Relaxed structures: Ca2Ni4InSb3

In Ca2Ni4InSb3, one Ca atom in 6 was replaced by Sr, Ba or La. All runs used one cell of 30 atoms, in which the atoms and the lattice relaxed.

Ca2Ni4InSb3 (C222), relaxed in r2SCAN:
{"group": "C222", "cell": {"a": 6.148, "b": 6.154, "c": 10.287}, "sites": [["Ca", "4k", 0.25, 0.25, 0.7612], ["In", "2c", 0, 0.5, 0.5], ["Ni", "2a", 0, 0, 0], ["Ni", "2b", 0, 0.5, 0], ["Ni", "4k", 0.25, 0.25, 0.3681], ["Sb", "2d", 0, 0, 0.5], ["Sb", "4k", 0.25, 0.25, 0.1274]]}

Ca2Ni4InSb3 (C222), relaxed in PBEsol:
{"group": "C222", "cell": {"a": 6.106, "b": 6.114, "c": 10.213}, "sites": [["Ca", "4k", 0.25, 0.25, 0.7615], ["In", "2c", 0, 0.5, 0.5], ["Ni", "2a", 0, 0, 0], ["Ni", "2b", 0, 0.5, 0], ["Ni", "4k", 0.25, 0.25, 0.3677], ["Sb", "2d", 0, 0, 0.5], ["Sb", "4k", 0.25, 0.25, 0.1273]]}

Sr substituting for Ca in Ca2Ni4InSb3 (C222), 1 in 6, relaxed in r2SCAN:
30
Lattice="4.3703 4.3685 0 -8.7342 4.362 0 0 0 10.2932" pbc="T T T"
Sb -6.529 4.343 1.31
Sb -2.203 4.385 1.31
Sb 2.186 4.367 1.268
Sr 0.001 2.183 2.486
Ca 0.011 6.541 2.458
Ca -4.373 6.556 2.458
Ni -6.538 4.358 3.801
Ni -2.194 4.37 3.801
Ni 2.186 4.367 3.787
In -2.181 6.548 5.146
In -2.192 2.18 5.167
Sb -4.366 4.364 5.154
Sb 0.002 4.371 5.162
In -6.54 6.548 5.167
Sb -4.364 8.726 5.162
Ni 0.001 2.183 6.508
Ni -4.357 6.546 6.498
Ni -0.005 6.551 6.498
Ca -6.555 4.367 7.835
Ca -2.177 4.361 7.835
Ca 2.186 4.367 7.854
Sb -4.378 2.193 8.968
Sb 0.001 2.183 9
Sb -4.354 6.535 8.968
Ni -2.213 2.208 10.277
Ni -4.366 4.364 10.284
Ni -0.026 4.398 10.275
Ni -6.519 6.52 10.277
Ni -2.181 6.548 10.287
Ni -4.336 8.699 10.275

Sr substituting for Ca in Ca2Ni4InSb3 (C222), 1 in 6, relaxed in PBEsol:
30
Lattice="4.3405 4.3392 0 -8.6735 4.3317 0 0 0 10.2134" pbc="T T T"
Sb -6.485 4.314 1.302
Sb 2.172 4.338 1.257
Sb -2.186 4.354 1.302
Ca -4.342 6.511 2.436
Ca 0.012 6.497 2.436
Sr 0.001 2.168 2.463
Ni 2.172 4.338 3.749
Ni -6.495 4.33 3.768
Ni -2.176 4.338 3.768
In -2.174 2.163 5.125
Sb -4.336 4.334 5.113
Sb 0.004 4.339 5.12
In -6.497 6.505 5.125
In -2.165 6.504 5.104
Sb -4.334 8.668 5.12
Ni -4.327 6.503 6.449
Ni -0.003 6.505 6.449
Ni 0.001 2.168 6.466
Ca -6.511 4.338 7.777
Ca -2.16 4.331 7.777
Ca 2.172 4.338 7.797
Sb -4.349 2.179 8.898
Sb 0.001 2.168 8.936
Sb -4.322 6.49 8.898
Ni -2.199 2.194 10.199
Ni -4.336 4.334 10.205
Ni -0.025 4.369 10.197
Ni -6.472 6.475 10.199
Ni -2.165 6.504 10.208
Ni -4.305 8.639 10.197

Ba substituting for Ca in Ca2Ni4InSb3 (C222), 1 in 6, relaxed in r2SCAN:
30
Lattice="4.3921 4.39 0 -8.7766 4.3825 0 0 0 10.3136" pbc="T T T"
Sb 2.197 4.389 1.203
Sb -6.533 4.338 1.317
Sb -2.241 4.432 1.317
Ba 0.001 2.194 2.504
Ca -4.403 6.6 2.462
Ca 0.021 6.56 2.462
Ni -6.555 4.37 3.827
Ni -2.22 4.4 3.827
Ni 2.197 4.389 3.789
In -2.213 2.188 5.199
Sb -4.387 4.385 5.178
Sb 0.003 4.403 5.195
In -6.561 6.582 5.199
In -2.191 6.58 5.162
Sb -4.385 8.757 5.195
Ni 0.001 2.194 6.52
Ni -4.369 6.575 6.512
Ni -0.013 6.586 6.512
Ca -6.59 4.389 7.85
Ca -2.184 4.381 7.85
Ca 2.197 4.389 7.891
Sb -4.409 2.216 8.975
Sb 0.001 2.194 9.028
Sb -4.365 6.554 8.975
Ni -2.249 2.261 10.278
Ni -4.387 4.385 10.296
Ni -0.073 4.448 10.271
Ni -6.525 6.509 10.278
Ni -2.191 6.58 10.301
Ni -4.309 8.712 10.271

Ba substituting for Ca in Ca2Ni4InSb3 (C222), 1 in 6, relaxed in PBEsol:
30
Lattice="4.3589 4.3576 0 -8.7118 4.3515 0 0 0 10.2283" pbc="T T T"
Sb 2.18 4.357 1.192
Sb -6.487 4.309 1.312
Sb -2.223 4.398 1.312
Ca 0.022 6.512 2.44
Ca -4.373 6.553 2.44
Ba 0.001 2.178 2.479
Ni 2.18 4.357 3.74
Ni -6.51 4.344 3.792
Ni -2.2 4.363 3.792
Sb -4.355 4.354 5.135
Sb 0.005 4.365 5.146
In -2.175 6.532 5.116
Sb -4.356 8.7 5.146
In -2.192 2.168 5.152
In -6.518 6.539 5.152
Ni 0.001 2.178 6.479
Ni -4.34 6.531 6.457
Ni -0.011 6.534 6.457
Ca -2.166 4.347 7.787
Ca -6.544 4.36 7.787
Ca 2.18 4.357 7.83
Sb -4.38 2.202 8.899
Sb -4.33 6.505 8.899
Sb 0.001 2.178 8.964
Ni -2.236 2.246 10.196
Ni -4.355 4.354 10.212
Ni -0.073 4.417 10.191
Ni -6.474 6.461 10.196
Ni -2.175 6.532 10.218
Ni -4.278 8.647 10.191

La substituting for Ca in Ca2Ni4InSb3 (C222), 1 in 6, relaxed in r2SCAN:
30
Lattice="4.3607 4.3651 0 -8.7196 4.3633 0 0 0 10.2875" pbc="T T T"
Sb -6.515 4.339 1.322
Sb -2.204 4.388 1.322
Sb 2.181 4.365 1.258
La 0 2.182 2.477
Ca 0.015 6.538 2.454
Ca -4.373 6.555 2.454
Ni -6.545 4.372 3.8
Ni -2.174 4.356 3.8
Ni 2.181 4.365 3.76
Sb -4.359 4.364 5.15
In -2.179 6.546 5.136
In -2.194 2.172 5.156
Sb 0.006 4.371 5.162
Sb 4.355 4.359 5.162
In -6.525 6.555 5.156
Ni -4.365 2.184 6.499
Ni 0 2.182 6.481
Ni -4.354 6.544 6.499
Ca -6.536 4.362 7.831
Ca -2.183 4.366 7.831
Ca 2.181 4.365 7.857
Sb 0 2.182 8.971
Sb -4.361 6.549 8.974
Sb 0.003 6.544 8.974
Ni -2.177 2.226 10.285
Ni -8.671 4.361 10.279
Ni -4.359 4.364 10.278
Ni -0.048 4.367 10.279
Ni -6.542 6.501 10.285
Ni -2.179 6.546 10.283

La substituting for Ca in Ca2Ni4InSb3 (C222), 1 in 6, relaxed in PBEsol:
30
Lattice="4.3302 4.3353 0 -8.6567 4.3316 0 0 0 10.2079" pbc="T T T"
Ni -2.155 2.206 0
Ni -6.5 6.459 0
Sb -6.47 4.311 1.312
Sb 2.166 4.335 1.251
Sb -2.185 4.355 1.312
Ca -4.342 6.51 2.43
Ca 0.017 6.491 2.43
La 0.001 2.167 2.459
Ni 2.166 4.335 3.726
Ni -6.496 4.342 3.766
Ni -2.159 4.323 3.766
In -2.179 2.156 5.113
Sb -4.328 4.333 5.112
Sb 0.006 4.339 5.117
Sb 4.326 4.33 5.117
In -6.477 6.509 5.113
In -2.163 6.5 5.094
Ni 0.001 2.167 6.431
Ni -4.321 6.5 6.455
Ni -0.005 6.501 6.455
Ca -6.487 4.329 7.774
Ca -2.168 4.337 7.774
Ca 2.166 4.335 7.796
Sb 0.001 2.167 8.896
Sb -4.332 6.505 8.909
Sb 0.006 6.496 8.909
Ni -8.613 4.337 10.202
Ni -4.328 4.333 10.198
Ni -0.042 4.329 10.202
Ni -2.163 6.5 10.204
